Computed properties of HfW2S6 (P-31m)

This crystal was modelled from HfTi2S6 (P-31m) by replacing Ti by W.

We optimised the atoms and lattice with plane-wave r2SCAN+D3(BJ) in our DFT code, keeping the symmetry. For comparison we relaxed it with the hybrid HSE06+D3(BJ) (our DFT code).

Computing times, on virtual CPUs of a shared AMD EPYC server
Method | k-points | One run
r2SCAN+D3(BJ) (our DFT code) | 7×7×6 | 40 s on 1 CPU
r2SCAN+D3(BJ) (VASP) | 7×7×6 | not given
r2SCAN (our DFT code) | 7×7×6 | 28 s on 1 CPU
HSE06+D3(BJ) (our DFT code) | 7×7×6 | 49 s on 6 CPUs
One run is the wall time to compute the 9-atom cell from scratch, at fixed geometry with those k-points, plus any analysis of its bands, orbitals and charges, which differs between methods.

A machine-learned potential finds that this structure, once disturbed, distorts and gains at least 25 meV per atom. The formation energy's elemental references include the S8 molecule. HSE06+D3(BJ) (our DFT code): In tests on layered crystals, this functional made a layer's own lattice about 1% too small, and put the layers about 3% too close. HSE06+D3(BJ) tends to make a metal's bands too wide and its moments too large, so a GGA is often nearer to measurement. The density of states is a broadened average over interpolated bands, and can be 20% or more from the value at the Fermi level itself.

The crystal is trigonal (P-31m). Its primitive cell in JSON:
{"lattice_angstrom": [[-2.8944, -5.0132, 0.0], [5.7888, 0.0, 0.0], [0.0, 0.0, 5.9064]], "species": ["S", "S", "S", "S", "S", "S", "W", "W", "Hf"], "fractional": [[0.3425, 0.0, 0.2561], [0.6575, 0.0, 0.7439], [0.0, 0.3425, 0.2561], [0.0, 0.6575, 0.7439], [0.6575, 0.6575, 0.2561], [0.3425, 0.3425, 0.7439], [0.3333, 0.6667, 0.0], [0.6667, 0.3333, 0.0], [0.0, 0.0, 0.0]]}

Property | Method and value
Formation energy (eV/atom) | r2SCAN+D3(BJ) gives −1.009, HSE06+D3(BJ) gives −0.963
Volume per atom (Å³) | r2SCAN+D3(BJ) gives 19.05, HSE06+D3(BJ) gives 17.63
Density of states at E_F (states/eV per atom) | r2SCAN+D3(BJ) gives 0.45, HSE06+D3(BJ) gives 0.35
Highest phonon at Γ (cm⁻¹) | r2SCAN+D3(BJ) gives 377

It has no band gap in r2SCAN+D3(BJ), and the states at the Fermi level are mainly W d and S p. It has none in HSE06+D3(BJ) either.

At 0 K, r2SCAN+D3(BJ) finds it unstable, with imaginary vibration at the zone centre (down to 96i cm⁻¹).